Relaxed structures: Pt4Te7S

In Pt4Te7S, one Te atom in 21 (site 2 of 3) was replaced by Se, Br or Bi. All runs used one cell of 36 atoms, in which the atoms and the lattice relaxed.

Pt4Te7S (P3), relaxed in r2SCAN+D3(BJ):
{"group": "P3", "cell": {"a": 7.957, "c": 5.282}, "sites": [["Pt", "1a", 0, 0, 0.998], ["Pt", "3d", 0.5042, 0.0084, 0.0063], ["S", "1c", "2/3", "1/3", 0.2108], ["Te", "1b", "1/3", "2/3", 0.7689], ["Te", "3d", 0.1653, 0.3305, 0.2663], ["Te", "3d", 0.3338, 0.167, 0.7349]]}

Pt4Te7S (P3), relaxed in rVV10:
{"group": "P3", "cell": {"a": 8.122, "c": 5.415}, "sites": [["Pt", "1a", 0, 0, 0.9977], ["Pt", "3d", 0.5043, 0.0087, 0.0064], ["S", "1c", "2/3", "1/3", 0.2115], ["Te", "1b", "1/3", "2/3", 0.7689], ["Te", "3d", 0.1653, 0.3305, 0.2655], ["Te", "3d", 0.3342, 0.1672, 0.7354]]}

Se substituting for Te (site 2 of 3) in Pt4Te7S (P3), 1 in 21, relaxed in r2SCAN+D3(BJ):
{"group": "R3", "cell": {"a": 13.73, "c": 15.888}, "sites": [["Pt", "9b", 0.0002, 0.1676, 0.3362], ["Pt", "9b", 0.0009, 0.6668, 0.6662], ["Pt", "9b", 0.0012, 0.1722, 0.0012], ["Pt", "9b", 0.1625, 0.4944, 0.3345], ["S", "9b", 0.0001, 0.3299, 0.4017], ["Se", "3a", 0, 0, 0.2661], ["Te", "3a", 0, 0, 0.5889], ["Te", "3a", 0, 0, 0.9226], ["Te", "9b", 0.0012, 0.8327, 0.7548], ["Te", "9b", 0.0027, 0.5022, 0.9114], ["Te", "9b", 0.1645, 0.667, 0.0904], ["Te", "9b", 0.166, 0.3335, 0.5776], ["Te", "9b", 0.1671, 0.6677, 0.7555], ["Te", "9b", 0.1678, 0.3358, 0.9112]]}

Se substituting for Te (site 2 of 3) in Pt4Te7S (P3), 1 in 21, relaxed in rVV10:
{"group": "R3", "cell": {"a": 14.017, "c": 16.261}, "sites": [["Pt", "9b", 0.0001, 0.1679, 0.0024], ["Pt", "9b", 0.001, 0.6668, 0.3328], ["Pt", "9b", 0.0012, 0.1723, 0.6682], ["Pt", "9b", 0.1623, 0.4943, 0.0013], ["S", "9b", 0.0001, 0.3299, 0.0689], ["Se", "3a", 0, 0, 0.9316], ["Te", "3a", 0, 0, 0.2557], ["Te", "3a", 0, 0, 0.5895], ["Te", "9b", 0.0011, 0.8326, 0.4214], ["Te", "9b", 0.0025, 0.5019, 0.5781], ["Te", "9b", 0.1648, 0.6669, 0.7564], ["Te", "9b", 0.1657, 0.3336, 0.2445], ["Te", "9b", 0.1671, 0.6676, 0.4224], ["Te", "9b", 0.1675, 0.3355, 0.578]]}

Br substituting for Te (site 2 of 3) in Pt4Te7S (P3), 1 in 21, relaxed in r2SCAN+D3(BJ):
{"group": "R3", "cell": {"a": 13.756, "c": 15.934}, "sites": [["Br", "3a", 0, 0, 0.5897], ["Pt", "9b", 0.0001, 0.6669, 0.3319], ["Pt", "9b", 0.0001, 0.1758, 0.6715], ["Pt", "9b", 0.0006, 0.1712, 0.0014], ["Pt", "9b", 0.1626, 0.4953, 0.0023], ["S", "9b", 0.0003, 0.3343, 0.7364], ["Te", "3a", 0, 0, 0.2572], ["Te", "3a", 0, 0, 0.9219], ["Te", "9b", 0, 0.831, 0.4217], ["Te", "9b", 0.001, 0.4996, 0.245], ["Te", "9b", 0.1651, 0.6668, 0.7542], ["Te", "9b", 0.1653, 0.6668, 0.4227], ["Te", "9b", 0.1656, 0.334, 0.2453], ["Te", "9b", 0.1665, 0.8329, 0.9112]]}

Br substituting for Te (site 2 of 3) in Pt4Te7S (P3), 1 in 21, relaxed in rVV10:
{"group": "R3", "cell": {"a": 14.049, "c": 16.264}, "sites": [["Br", "3a", 0, 0, 0.5861], ["Pt", "9b", 0.0001, 0.6665, 0.9987], ["Pt", "9b", 0.0002, 0.1761, 0.6711], ["Pt", "9b", 0.0007, 0.1712, 0.0017], ["Pt", "9b", 0.1627, 0.4952, 0.0029], ["S", "9b", 0.0004, 0.3347, 0.7372], ["Te", "3a", 0, 0, 0.2574], ["Te", "3a", 0, 0, 0.9219], ["Te", "9b", 0.0003, 0.8309, 0.4223], ["Te", "9b", 0.0006, 0.4993, 0.2449], ["Te", "9b", 0.1651, 0.3335, 0.2453], ["Te", "9b", 0.1653, 0.6671, 0.7545], ["Te", "9b", 0.166, 0.6667, 0.4217], ["Te", "9b", 0.1667, 0.833, 0.9113]]}

Bi substituting for Te (site 2 of 3) in Pt4Te7S (P3), 1 in 21, relaxed in r2SCAN+D3(BJ):
{"group": "R3", "cell": {"a": 13.821, "c": 15.803}, "sites": [["Bi", "3a", 0, 0, 0.5829], ["Pt", "9b", 0, 0.1734, 0.6693], ["Pt", "9b", 0.0003, 0.668, 0.6657], ["Pt", "9b", 0.002, 0.1713, 0.0028], ["Pt", "9b", 0.1639, 0.4953, 0.0019], ["S", "9b", 0.0077, 0.3335, 0.0739], ["Te", "3a", 0, 0, 0.255], ["Te", "3a", 0, 0, 0.9229], ["Te", "9b", 0.0001, 0.5007, 0.5786], ["Te", "9b", 0.0003, 0.4986, 0.9125], ["Te", "9b", 0.0023, 0.833, 0.4215], ["Te", "9b", 0.1648, 0.3338, 0.5797], ["Te", "9b", 0.1652, 0.165, 0.7517], ["Te", "9b", 0.1659, 0.6688, 0.7555]]}

Bi substituting for Te (site 2 of 3) in Pt4Te7S (P3), 1 in 21, relaxed in rVV10:
{"group": "R3", "cell": {"a": 14.105, "c": 16.173}, "sites": [["Bi", "3a", 0, 0, 0.2491], ["Pt", "9b", 0.0001, 0.1732, 0.3358], ["Pt", "9b", 0.0003, 0.6682, 0.3322], ["Pt", "9b", 0.0021, 0.1716, 0.6696], ["Pt", "9b", 0.1638, 0.495, 0.6688], ["S", "9b", 0.008, 0.3334, 0.741], ["Te", "3a", 0, 0, 0.5895], ["Te", "3a", 0, 0, 0.9218], ["Te", "9b", 0.0001, 0.5006, 0.2453], ["Te", "9b", 0.0004, 0.4981, 0.579], ["Te", "9b", 0.0025, 0.833, 0.0881], ["Te", "9b", 0.1645, 0.3338, 0.2462], ["Te", "9b", 0.1652, 0.1649, 0.4184], ["Te", "9b", 0.1659, 0.669, 0.4221]]}
